Computed properties of MgCd3Te2S2 (Fmm2)

This crystal was modelled from MgCd3Te4 (I-42m) by replacing 50% of the Te by S in an ordered pattern.

Structure relaxed by HSE06 in our DFT code. Relaxed separately: r2SCAN (our DFT code) and r2SCAN+rVV10+SOC (our DFT code).

Computing times, on virtual CPUs of a shared AMD EPYC server
Method | k-points | One run
HSE06 (our DFT code) | 4×4×4 | 99 s on 2 CPUs
r2SCAN (our DFT code) | 6×6×6 | 1.8 min on 1 CPU
OFR2 (VASP) | 6×6×6 | not given
r2SCAN+rVV10+SOC (our DFT code) | 6×6×6 | 96 s on 4 CPUs
HSEsol (our DFT code) | 3×3×3 | 87 s on 1 CPU
G0W0@PBEsol (VASP) | 3×3×3 | not given
evGW@r2SCAN (VASP) | 2×2×2 | not given
One run is the wall time to compute the 8-atom cell from scratch, at fixed geometry with those k-points, plus any analysis of its bands, orbitals and charges, which differs between methods. Semilocal runs correct the energies, forces and stresses of HSE06 (our DFT code) and HSEsol (our DFT code) for a coarse k-mesh, and a single run's time leaves them out.

The formation energy's elemental references include the S8 molecule.

Method | Band gap (eV) | Formation energy (eV/atom) | Volume per atom (Å³) | Harmonic-mean electron mass (m_e)
HSE06 | 1.70 | −0.804 | 29.49 | n/a
r2SCAN | 1.32 | −0.821 | 29.42 | 0.160
r2SCAN+rVV10+SOC | 1.11 | −0.802 | 28.96 | 0.156

In HSE06 the gap is direct. evGW@r2SCAN tends to overestimate gaps. The self-consistent evGW@r2SCAN in the program VASP gives a band gap of 2.09 eV. LDA in the program Quantum ESPRESSO disagrees on the band gap, giving 0.63 eV. Local-orbital AM05 in the program SIESTA disagrees on the formation energy, giving −0.587 eV/atom.

At 0 K, HSE06 finds no imaginary vibration at the zone centre. Its HSE06 energy of mixing from MgCd3Te4 and MgCd3S4 in the I-42m structure is +42 meV/atom.

The crystal is orthorhombic (Fmm2). Its primitive cell in POSCAR format:
MgCd3Te2S2
1.0
-3.0983 3.0983 6.1546
3.0983 -3.0983 6.1546
3.093 3.093 -6.1546
Mg Cd Te S
1 3 2 2
Direct
0.9782 0.9782 0
0.4899 0.4899 0
0.2649 0.7649 0.5
0.7649 0.2649 0.5
0.8812 0.3652 0
0.3652 0.8812 0
0.632 0.632 0.5082
0.1238 0.1238 0.4918